Relaxed structures: Hf3SiO8

Hydrostatic pressure was applied to Hf3SiO8. The atoms and the lattice relaxed at each pressure.

Hf3SiO8 (P2/m), unstable to distortion according to a learned potential, relaxed in PBEsol (Quantum ESPRESSO):
{"group": "P2/m", "cell": {"a": 4.649, "b": 3.117, "c": 9.368, "beta": 91.45}, "sites": [["Hf", "1a", 0, 0, 0], ["Hf", "2n", 0.4931, 0.5, 0.7315], ["O", "2m", 0.2654, 0, 0.6317], ["O", "2m", 0.3113, 0, 0.1654], ["O", "2n", 0.1808, 0.5, 0.4145], ["O", "2n", 0.2006, 0.5, 0.8992], ["Si", "1c", 0, 0, 0.5]]}

Hf3SiO8 (P2/m), at 4 GPa, relaxed in PBEsol (Quantum ESPRESSO):
{"group": "P2/m", "cell": {"a": 4.619, "b": 3.104, "c": 9.316, "beta": 91.42}, "sites": [["Hf", "1a", 0, 0, 0], ["Hf", "2n", 0.4931, 0.5, 0.7314], ["O", "2m", 0.2647, 0, 0.6322], ["O", "2m", 0.309, 0, 0.1659], ["O", "2n", 0.1812, 0.5, 0.415], ["O", "2n", 0.203, 0.5, 0.8998], ["Si", "1c", 0, 0, 0.5]]}

Hf3SiO8 (P2/m), at 8 GPa, relaxed in PBEsol (Quantum ESPRESSO):
{"group": "P2/m", "cell": {"a": 4.586, "b": 3.091, "c": 9.271, "beta": 91.4}, "sites": [["Hf", "1a", 0, 0, 0], ["Hf", "2n", 0.493, 0.5, 0.7313], ["O", "2m", 0.2619, 0, 0.6336], ["O", "2m", 0.3052, 0, 0.1672], ["O", "2n", 0.1832, 0.5, 0.4163], ["O", "2n", 0.207, 0.5, 0.9012], ["Si", "1c", 0, 0, 0.5]]}

Hf3SiO8 (P2/m), at 12 GPa, relaxed in PBEsol (Quantum ESPRESSO):
{"group": "P2/m", "cell": {"a": 4.549, "b": 3.078, "c": 9.234, "beta": 91.39}, "sites": [["Hf", "1a", 0, 0, 0], ["Hf", "2n", 0.4924, 0.5, 0.7312], ["O", "2m", 0.255, 0, 0.6371], ["O", "2m", 0.2989, 0, 0.1699], ["O", "2n", 0.1887, 0.5, 0.4194], ["O", "2n", 0.2138, 0.5, 0.904], ["Si", "1c", 0, 0, 0.5]]}
